Relaxed structures: LaGaSc2O6

One point defect at a time was put into LaGaSc2O6: Sc vacancy (site 2 of 2); O interstitial. The perfect cell has 40 atoms. Its lattice was held, and the atoms relaxed.

A neutral Sc vacancy (site 2 of 2) in LaGaSc2O6 (R3), 40-atom cell, spin-polarized, relaxed in PBE:
{"group": "R3", "cell": {"a": 10.956, "c": 14.232}, "sites": [["Ga", "3a", 0, 0, 0.499], ["Ga", "9b", 0.1662, 0.3354, 0.8299], ["La", "3a", 0, 0, 0.2631], ["La", "9b", 0.1667, 0.828, 0.5938], ["O", "9b", 0.0063, 0.319, 0.7461], ["O", "9b", 0.0079, 0.2137, 0.2348], ["O", "9b", 0.0116, 0.7191, 0.234], ["O", "9b", 0.0124, 0.8555, 0.4105], ["O", "9b", 0.0173, 0.7906, 0.7402], ["O", "9b", 0.0559, 0.1736, 0.9114], ["O", "9b", 0.1672, 0.1482, 0.08], ["O", "9b", 0.1745, 0.0442, 0.5684], ["Sc", "3a", 0, 0, 0.9989], ["Sc", "9b", 0.1655, 0.3344, 0.3403], ["Sc", "9b", 0.166, 0.8319, 0.1256]]}

A neutral O interstitial in LaGaSc2O6 (R3), 40-atom cell, relaxed in PBE:
41
Lattice="5.4782 -3.1628 4.7441 -5.4782 -3.1628 4.7441 0 -6.3256 -4.7441" pbc="T T T"
Sc 0.037 -6.316 -4.573
O 1.207 -4.486 -1.548
O 1.113 -8.289 -1.388
O -2.331 -6.184 -1.369
La -0.032 -6.311 -0.912
Sc -2.735 -4.682 0.138
Sc 2.772 -4.731 0.079
Sc 0.022 -9.447 0.193
O 1.493 -3.082 0.515
O -3.584 -9.727 1.102
O 1.824 -9.629 1.137
O -0.696 -7.767 1.148
O 4.754 -7.81 1.109
O -3.767 -6.176 1.097
O 1.67 -6.151 1.11
O -1.086 -1.414 1.149
O -0.989 -4.88 1.202
O 2.511 -3.245 1.581
Sc -2.727 -7.879 1.794
Sc 2.757 -7.833 1.837
Sc -0.076 -3.114 1.929
Ga 2.734 -10.997 2.373
Ga -0.004 -6.275 2.394
Ga -2.644 -10.947 2.472
O -5.042 -4.653 3.33
O 1.142 -11.526 3.408
O -2.216 -9.341 3.392
O 1.23 -7.448 3.376
O -1.687 -6.696 3.364
O 3.844 -6.731 3.364
O 0.423 -4.612 3.41
O -1.506 -2.667 3.427
O 4.02 -2.746 3.449
La -2.736 -4.632 3.686
La 0.086 -9.466 3.805
La 2.752 -4.697 3.821
O -0.843 -8.116 5.789
O 2.023 -6.216 5.912
O -0.984 -4.54 5.963
Sc -0.008 -6.316 6.591
Ga 0.017 -9.483 7.076
